Magnetic moments of RbV3Ge2O9 (P63/mmc)

The starting structure is that of KV3Ge2O9 (C2/c), with K replaced by Rb.

Method
VASP relaxed the atoms and the lattice in PBE+U, with PBE PAW potentials (O, V_pv, Ge_d, Rb_sv), a 520 eV cutoff, Gaussian smearing of 0.05 eV, U = 3.25 eV on V d and 5×5×2 k-points along the computed cell's own vectors. r2SCAN was run once at that geometry, with no U, from the same starting spins. The spins are collinear and spin–orbit coupling is left out, so no moment has an orbital part. An atom's moment is the part within a sphere round it, so the atoms' moments needn't add up to the cell's. In a test, such moments on V to Ni lay typically 0.2 to 0.4 μB from measured ordered moments. In a test, a search of spin orders like the one below ended with antiparallel spins for three in four known antiferromagnets, and with parallel ones for seven in eight ferromagnets.

Computing times, on virtual CPUs of a shared server
Method | k-points | Work | Runs | Total CPU time
PBE+U (VASP) | 5×5×2 | 1 cell of 30 atoms, relaxed | 4 | 5.5 h
r2SCAN (VASP) | 5×5×2 | 1 cell of 30 atoms, fixed geometry | 1 | 2 h
A total includes any relaxation, mostly from another method's geometry, and further runs for band edges, spin states, other properties or references, whose cells and meshes can differ.

The PBE+U formation energy is against the pure elements, each relaxed by the same method but with no U on V. It includes the fitted corrections of Wang et al. (2021) that the Materials Project uses: −0.687 eV for each O and −1.700 eV for each V. In a test on known compounds, such values lay typically 0.05 eV per atom from measured enthalpies, and over 0.18 in one case of ten. It doesn't show whether the crystal is stable against other compounds.

Structure
The crystal is hexagonal, P63/mmc (No. 194), with a = 6.005 Å, c = 13.939 Å. These and the sites are of the conventional cell, and the computed one has 30 atoms.

Element | Site | Position | Spin moment in PBE+U (μB) | Spin moment in r2SCAN (μB)
O | 2b | 0, 0, 1/4 | 0.00 | 0.00
O | 4f | 1/3, 2/3, 0.0664 | −0.02 | −0.03
O | 12k | 0.3284, 0.1642, 0.0849 | 0.00 | 0.01
V | 6g | 0, 1/2, 0 | 1.89 | 1.85
Ge | 4e | 0, 0, 0.1225 | 0.02 | 0.03
Rb | 2d | 2/3, 1/3, 1/4 | 0.00 | 0.00

Results
Net spin moment of the 30-atom cell: PBE+U gives 12.00 μB, r2SCAN gives 12.00 μB
Formation energy: PBE+U gives −2.372 eV/atom
Volume: PBE+U gives 14.51 Å³ per atom

In PBE+U the state given has parallel spins, and a gap at the computed k-points. Its spins started with sizes of 3 μB on V. The crystal was first relaxed from a start with parallel spins, and two other patterns of signs were then tried at that geometry. The first state is the one given. The nearest other had antiparallel spins that don't cancel, with a net moment of 4.00 μB for this cell, and lay within 1 meV per atom of V of it, above or below. So small a difference leaves the true order open. The relaxation kept the symmetry of the atoms and their starting spins. Any distortions of under 0.02 Å were then averaged out. The crystal started in the space group C2/c and ended in P63/mmc.